Crystal record: CrFe5Cu2 (I4/mmm)

This crystal was derived from CrNi5Cu2 (I4/mmm) by replacing Ni by Fe.

How was it computed?
Structure relaxed by r2SCAN in a DFT program. Relaxed separately: the machine-learned potential MACE-MPA-0.

Computing times, on virtual CPUs of a shared AMD EPYC server
Method | k-points | One run
r2SCAN | 10×10×10 | 3.7 min on 1 CPU
r2SCAN (second run) | 10×10×10 | 2.8 min on 1 CPU
MACE-MPA-0 | n/a | under 1 s on 1 CPU
PBEsol+DMFT (w2dynamics) | 10×10×10 | not given
One run is the wall time to compute the 8-atom cell from scratch, at fixed geometry with those k-points, plus any analysis of its bands, orbitals and charges, which differs between methods. DMFT's k-points and times are for primitive cells, which can have fewer atoms, and one run covers its bands and all the iterations of its loop.

r2SCAN tends to overstate a metal's moments. Bulk CrFe5Cu2 was computed with parallel spins. At its relaxed geometry under PBEsol, the lower of two antiparallel starts ends within 15 meV per magnetic atom, so the true order is left open. That test may not hold for r2SCAN, which finds much larger moments.

Where are the atoms?
The crystal is tetragonal (I4/mmm). Its primitive cell in fractional coordinates:
a, b, c = 3.533, 3.533, 8.105 Å; α, β, γ = 102.59°, 102.59°, 90°
Cr 0 0 0
Fe 0.5 0.5 0
Fe 0.8723 0.3723 0.7446
Fe 0.1277 0.6277 0.2554
Fe 0.3723 0.8723 0.7446
Fe 0.6277 0.1277 0.2554
Cu 0.7492 0.7492 0.4984
Cu 0.2508 0.2508 0.5016

What does the calculation predict?
Property | Method and value
Formation energy (eV/atom) | MACE-MPA-0 gives 0.138
Volume per atom (Å³) | MACE-MPA-0 gives 11.72

The hybrid HSE06 in a DFT program has no result, as its electronic state failed the program's own checks. Dynamical mean-field theory (PBEsol+DMFT in w2dynamics; U = 4.5 eV and J = 0.7 eV on Cr d; U = 6.6 eV and J = 0.82 eV on Fe d) describes the paramagnet at 600 K. Such results depend on U and J. The paramagnet is a metal whose quasiparticles are damped, so its mass enhancement is rough. It has a mass enhancement of 4.4 and unscreened d moments of up to 1.9 μB.

What is known of its stability?
At 0 K, r2SCAN finds almost no stiffness against one strain, though PBEsol in a DFT program finds no imaginary vibration at the zone centre. In r2SCAN it is unstable against its elements.